Tetragonal Mn6InZnN2 from first principles

Mn6InZnN2 was derived from Mn6AgZnN2 (P4/mmm; itself made from Mn3AgN by substitution) by replacing Ag by In.

Structure relaxed by LDA in the program VASP. Also run on that structure: all-electron PBEsol (FLEUR). Relaxed separately: the machine-learned potential SevenNet-0.

Computing times, on virtual CPUs of a shared server
Method | k-points | One run
LDA (VASP) | 9×9×5 | not given
PBEsol (FLEUR) | 9×9×5 | 18 min on 8 CPUs
SevenNet-0 | n/a | under 1 s on 1 CPU
One run is the wall time to compute the 10-atom cell from scratch, at fixed geometry with those k-points, plus any analysis of its bands, orbitals and charges, which differs between methods.

The density of states is a broadened average over interpolated bands, and can be 20% or more from the value at the Fermi level itself. The formation energy's elemental references include antiferromagnetic fcc Mn. The spins were started parallel, and another order may lie lower.

The crystal is tetragonal (P4/mmm). Its primitive cell in fractional coordinates:
a, b, c = 3.743, 3.743, 7.471 Å; α, β, γ = 90°, 90°, 90°
N 0.5 0.5 0.2524
N 0.5 0.5 0.7476
Mn 0.5 0.5 0
Mn 0.5 0 0.2599
Mn 0 0.5 0.2599
Mn 0.5 0.5 0.5
Mn 0.5 0 0.7401
Mn 0 0.5 0.7401
Zn 0 0 0.5
In 0 0 0

Formation energy (eV/atom): LDA gives −0.348, SevenNet-0 gives −0.207
Spin moment per atom (μB): LDA gives 0.60, PBEsol gives 0.69
Volume per atom (Å³): LDA gives 10.47, SevenNet-0 gives 11.63
Bulk modulus (GPa): SevenNet-0 gives 68
Density of states at E_F (states/eV per atom): LDA gives 0.93, PBEsol gives 0.80

It has no band gap in LDA, and the states at the Fermi level are mainly Mn d. In Quantum ESPRESSO, LDA gives a spin moment per atom of 0.65 μB.

The measured ordered moment of Mn is 2.49 μB at 10 K (Boldrin et al., 2021; on samples of about this composition whose sites are disordered; it includes the orbital moment), while LDA gives 1.06 μB.

At 0 K, SevenNet-0 finds no imaginary vibration in a supercell of 40 atoms.